Relaxed structures: In8Te3Se4S

One point defect at a time was put into In8Te3Se4S: In vacancy (site 3 of 8); In vacancy (site 4 of 8). The perfect cell has 48 atoms. Its lattice was held, and the atoms relaxed.

In8Te3Se4S (P3m1), relaxed in r2SCAN+D3(BJ)-ATM:
{"group": "P3m1", "cell": {"a": 4.124, "c": 34.48}, "sites": [["In", "1b", "1/3", "2/3", 0.3256], ["In", "1b", "1/3", "2/3", 0.4068], ["In", "1b", "1/3", "2/3", 0.8365], ["In", "1b", "1/3", "2/3", 0.9172], ["In", "1c", "2/3", "1/3", 0.092], ["In", "1c", "2/3", "1/3", 0.173], ["In", "1c", "2/3", "1/3", 0.5811], ["In", "1c", "2/3", "1/3", 0.6614], ["S", "1c", "2/3", "1/3", 0.2963], ["Se", "1b", "1/3", "2/3", 0.0568], ["Se", "1b", "1/3", "2/3", 0.2078], ["Se", "1c", "2/3", "1/3", 0.4418], ["Se", "1c", "2/3", "1/3", 0.8013], ["Te", "1b", "1/3", "2/3", 0.5382], ["Te", "1b", "1/3", "2/3", 0.7043], ["Te", "1c", "2/3", "1/3", 0.96]]}

A neutral In vacancy (site 3 of 8) in In8Te3Se4S (P3m1), 48-atom cell, spin-polarized, relaxed in r2SCAN+D3(BJ):
{"group": "P31m", "cell": {"a": 7.135, "c": 34.354}, "sites": [["In", "1a", 0, 0, 0.4361], ["In", "1a", 0, 0, 0.8368], ["In", "1a", 0, 0, 0.9179], ["In", "2b", "1/3", "2/3", 0.3104], ["In", "2b", "1/3", "2/3", 0.3956], ["In", "2b", "1/3", "2/3", 0.8367], ["In", "2b", "1/3", "2/3", 0.9178], ["In", "3c", 0, 0.662, 0.5779], ["In", "3c", 0, 0.6679, 0.6587], ["In", "3c", 0, 0.6683, 0.0957], ["In", "3c", 0, 0.6726, 0.1772], ["S", "3c", 0, 0.6809, 0.3019], ["Se", "1a", 0, 0, 0.0594], ["Se", "1a", 0, 0, 0.2139], ["Se", "2b", "1/3", "2/3", 0.0603], ["Se", "2b", "1/3", "2/3", 0.2109], ["Se", "3c", 0, 0.6434, 0.4398], ["Se", "3c", 0, 0.6667, 0.8011], ["Te", "1a", 0, 0, 0.5351], ["Te", "1a", 0, 0, 0.7021], ["Te", "2b", "1/3", "2/3", 0.5342], ["Te", "2b", "1/3", "2/3", 0.7016], ["Te", "3c", 0, 0.6665, 0.9609]]}

A neutral In vacancy (site 3 of 8) in In8Te3Se4S (P3m1), 48-atom cell, spin-polarized, relaxed in rVV10:
{"group": "P31m", "cell": {"a": 7.296, "c": 34.045}, "sites": [["In", "1a", 0, 0, 0.4372], ["In", "1a", 0, 0, 0.8358], ["In", "1a", 0, 0, 0.9191], ["In", "2b", "1/3", "2/3", 0.3076], ["In", "2b", "1/3", "2/3", 0.3957], ["In", "2b", "1/3", "2/3", 0.8357], ["In", "2b", "1/3", "2/3", 0.919], ["In", "3c", 0, 0.6572, 0.578], ["In", "3c", 0, 0.6654, 0.6611], ["In", "3c", 0, 0.6693, 0.0934], ["In", "3c", 0, 0.6758, 0.1771], ["S", "3c", 0, 0.6821, 0.3008], ["Se", "1a", 0, 0, 0.0557], ["Se", "1a", 0, 0, 0.216], ["Se", "2b", "1/3", "2/3", 0.0572], ["Se", "2b", "1/3", "2/3", 0.2109], ["Se", "3c", 0, 0.6436, 0.4418], ["Se", "3c", 0, 0.6668, 0.7992], ["Te", "1a", 0, 0, 0.5362], ["Te", "1a", 0, 0, 0.7046], ["Te", "2b", "1/3", "2/3", 0.5326], ["Te", "2b", "1/3", "2/3", 0.7054], ["Te", "3c", 0, 0.6664, 0.963]]}

A neutral In vacancy (site 3 of 8) in In8Te3Se4S (P3m1), 48-atom cell, spin-polarized, relaxed in r2SCAN+D3(BJ)-ATM:
{"group": "P31m", "cell": {"a": 7.143, "c": 34.48}, "sites": [["In", "1a", 0, 0, 0.436], ["In", "1a", 0, 0, 0.8369], ["In", "1a", 0, 0, 0.9178], ["In", "2b", "1/3", "2/3", 0.3105], ["In", "2b", "1/3", "2/3", 0.3956], ["In", "2b", "1/3", "2/3", 0.8369], ["In", "2b", "1/3", "2/3", 0.9177], ["In", "3c", 0, 0.6622, 0.5777], ["In", "3c", 0, 0.6679, 0.6583], ["In", "3c", 0, 0.6682, 0.096], ["In", "3c", 0, 0.6723, 0.1773], ["S", "3c", 0, 0.6802, 0.3021], ["Se", "1a", 0, 0, 0.06], ["Se", "1a", 0, 0, 0.2136], ["Se", "2b", "1/3", "2/3", 0.0608], ["Se", "2b", "1/3", "2/3", 0.2109], ["Se", "3c", 0, 0.6437, 0.4396], ["Se", "3c", 0, 0.6667, 0.8015], ["Te", "1a", 0, 0, 0.5351], ["Te", "1a", 0, 0, 0.7015], ["Te", "2b", "1/3", "2/3", 0.5343], ["Te", "2b", "1/3", "2/3", 0.701], ["Te", "3c", 0, 0.6666, 0.9606]]}

A neutral In vacancy (site 4 of 8) in In8Te3Se4S (P3m1), 48-atom cell, spin-polarized, relaxed in r2SCAN+D3(BJ):
{"group": "P31m", "cell": {"a": 7.135, "c": 34.354}, "sites": [["In", "1a", 0, 0, 0.2058], ["In", "1a", 0, 0, 0.5815], ["In", "1a", 0, 0, 0.6623], ["In", "2b", "1/3", "2/3", 0.0767], ["In", "2b", "1/3", "2/3", 0.161], ["In", "2b", "1/3", "2/3", 0.5815], ["In", "2b", "1/3", "2/3", 0.6622], ["In", "3c", 0, 0.3293, 0.9227], ["In", "3c", 0, 0.3299, 0.4026], ["In", "3c", 0, 0.3321, 0.8415], ["In", "3c", 0, 0.3371, 0.3208], ["S", "1a", 0, 0, 0.2897], ["S", "2b", "1/3", "2/3", 0.2917], ["Se", "1a", 0, 0, 0.4388], ["Se", "1a", 0, 0, 0.8053], ["Se", "2b", "1/3", "2/3", 0.4371], ["Se", "2b", "1/3", "2/3", 0.806], ["Se", "3c", 0, 0.2976, 0.0632], ["Se", "3c", 0, 0.3583, 0.2048], ["Te", "1a", 0, 0, 0.967], ["Te", "2b", "1/3", "2/3", 0.965], ["Te", "3c", 0, 0.3334, 0.7054], ["Te", "3c", 0, 0.3334, 0.5381]]}

A neutral In vacancy (site 4 of 8) in In8Te3Se4S (P3m1), 48-atom cell, spin-polarized, relaxed in rVV10:
{"group": "P31m", "cell": {"a": 7.296, "c": 34.045}, "sites": [["In", "1a", 0, 0, 0.2063], ["In", "1a", 0, 0, 0.5806], ["In", "1a", 0, 0, 0.6637], ["In", "2b", "1/3", "2/3", 0.0745], ["In", "2b", "1/3", "2/3", 0.1611], ["In", "2b", "1/3", "2/3", 0.5806], ["In", "2b", "1/3", "2/3", 0.6637], ["In", "3c", 0, 0.3266, 0.9223], ["In", "3c", 0, 0.3311, 0.8388], ["In", "3c", 0, 0.3311, 0.4054], ["In", "3c", 0, 0.3394, 0.3214], ["S", "1a", 0, 0, 0.291], ["S", "2b", "1/3", "2/3", 0.2914], ["Se", "1a", 0, 0, 0.4422], ["Se", "1a", 0, 0, 0.8012], ["Se", "2b", "1/3", "2/3", 0.4411], ["Se", "2b", "1/3", "2/3", 0.8025], ["Se", "3c", 0, 0.2951, 0.0607], ["Se", "3c", 0, 0.3589, 0.2062], ["Te", "1a", 0, 0, 0.9687], ["Te", "2b", "1/3", "2/3", 0.9649], ["Te", "3c", 0, 0.3333, 0.5363], ["Te", "3c", 0, 0.3335, 0.7077]]}

A neutral In vacancy (site 4 of 8) in In8Te3Se4S (P3m1), 48-atom cell, spin-polarized, relaxed in r2SCAN+D3(BJ)-ATM:
{"group": "P31m", "cell": {"a": 7.143, "c": 34.48}, "sites": [["In", "1a", 0, 0, 0.2059], ["In", "1a", 0, 0, 0.5816], ["In", "1a", 0, 0, 0.6621], ["In", "2b", "1/3", "2/3", 0.077], ["In", "2b", "1/3", "2/3", 0.1611], ["In", "2b", "1/3", "2/3", 0.5816], ["In", "2b", "1/3", "2/3", 0.6621], ["In", "3c", 0, 0.3295, 0.9229], ["In", "3c", 0, 0.3299, 0.402], ["In", "3c", 0, 0.3322, 0.8419], ["In", "3c", 0, 0.3371, 0.3205], ["S", "1a", 0, 0, 0.2895], ["S", "2b", "1/3", "2/3", 0.2915], ["Se", "1a", 0, 0, 0.438], ["Se", "1a", 0, 0, 0.806], ["Se", "2b", "1/3", "2/3", 0.4363], ["Se", "2b", "1/3", "2/3", 0.8067], ["Se", "3c", 0, 0.2982, 0.0636], ["Se", "3c", 0, 0.3581, 0.2046], ["Te", "1a", 0, 0, 0.9669], ["Te", "2b", "1/3", "2/3", 0.965], ["Te", "3c", 0, 0.3334, 0.705], ["Te", "3c", 0, 0.3334, 0.5384]]}
